Computed properties of CaLa2P (R-3m)

The starting structure is a calculated one from the Alexandria database (agm003173546).

r2SCAN: meta-GGA DFT (our DFT code), gave the structure
HSE06: hybrid DFT (our DFT code), at the r2SCAN geometry
PBEsol: plane-wave DFT (our DFT code), relaxed for itself
HISS+SOC: hybrid DFT (our DFT code), at the r2SCAN geometry

Computing times, on virtual CPUs of a shared AMD EPYC server
Method | k-points | One run
r2SCAN (our DFT code) | 11×11×11 | 78 s on 1 CPU
r2SCAN (VASP) | 11×11×11 | not given
PBEsol (our DFT code) | 11×11×11 | 31 s on 1 CPU
rMS-RPBEl (VASP) | 11×11×11 | not given
r2SCAN+SOC (our DFT code) | 11×11×11 | 1.9 min on 2 CPUs
HSE06 (our DFT code) | 10×10×10 | 82 s on 12 CPUs
HISS+SOC (our DFT code) | 10×10×10 | 4 min on 16 CPUs
One run is the wall time to compute the 4-atom cell from scratch, at fixed geometry with those k-points, plus any analysis of its bands, orbitals and charges, which differs between methods.

The formation energy's elemental references include orthorhombic P. The Fermi velocity is from interpolated bands, which at times puts it 10 to 20% too low. HSE06 tends to make a metal's bands too wide and its moments too large, so a GGA is often nearer to measurement. HISS+SOC tends to make a metal's bands too wide and its moments too large, so a GGA is often nearer to measurement. HISS is a doubly range-separated hybrid on PBE, with exact exchange only at middle range. The density of states is a broadened average over interpolated bands, and can be 20% or more from the value at the Fermi level itself.

The crystal is trigonal (R-3m). Its primitive cell in POSCAR format:
CaLa2P
1.0
-4.1247 0 0
2.0623 -3.5721 0
2.0623 1.1907 10.2416
P Ca La
1 1 2
Direct
0 0.5 0.5
0 0 0
0.4415 0.2207 0.6622
0.5585 0.7793 0.3378

Formation energy (eV/atom): r2SCAN gives −0.833, PBEsol gives −0.708
Volume per atom (Å³): r2SCAN gives 37.72, PBEsol gives 35.24
Bulk modulus (GPa): PBEsol gives 25
Density of states at E_F (states/eV per atom): r2SCAN gives 1.30, HSE06 gives 1.16, PBEsol gives 1.32, HISS+SOC gives 1.15
Shear modulus (GPa): PBEsol gives 12
Debye temperature from elasticity (K): PBEsol gives 174
Highest phonon at Γ (cm⁻¹): PBEsol gives 277
Mean Fermi velocity (10⁵ m/s): r2SCAN gives 2.0, HSE06 gives 2.2, PBEsol gives 2.0, HISS+SOC gives 2.2

It has no band gap in r2SCAN, and the states at the Fermi level are mainly La d. It has none in HSE06 or HISS+SOC either.

At 0 K, PBEsol finds no imaginary vibration at the zone centre.